Relaxed structures: CoAgAl2

Films of CoAgAl2 with (110) faces were cut to different thicknesses. Each has the bulk's composition, and bare surfaces. Indices refer to the conventional cell of the ordered crystal (P4/mmm). The in-plane lattice was held at the bulk's, and all atoms relaxed.

The (110) surface of CoAgAl2 (P4/mmm), 8.0 Å film, spin-polarized, relaxed in PBEsol (Quantum ESPRESSO):
16
Lattice="6.6988 0 0 0 4.0301 0 0 0 19.0364" pbc="T T F"
Al 1.346 0 6.415
Al 5.353 0 6.415
Ag 3.349 2.015 6.44
Co 0 2.015 6.636
Ag 3.349 0 8.499
Al 1.403 2.015 8.492
Al 5.296 2.015 8.492
Co 0 0 8.565
Al 1.403 0 10.544
Al 5.296 0 10.544
Co 0 2.015 10.471
Ag 3.349 2.015 10.537
Co 0 0 12.401
Ag 3.349 0 12.596
Al 1.346 2.015 12.622
Al 5.353 2.015 12.622
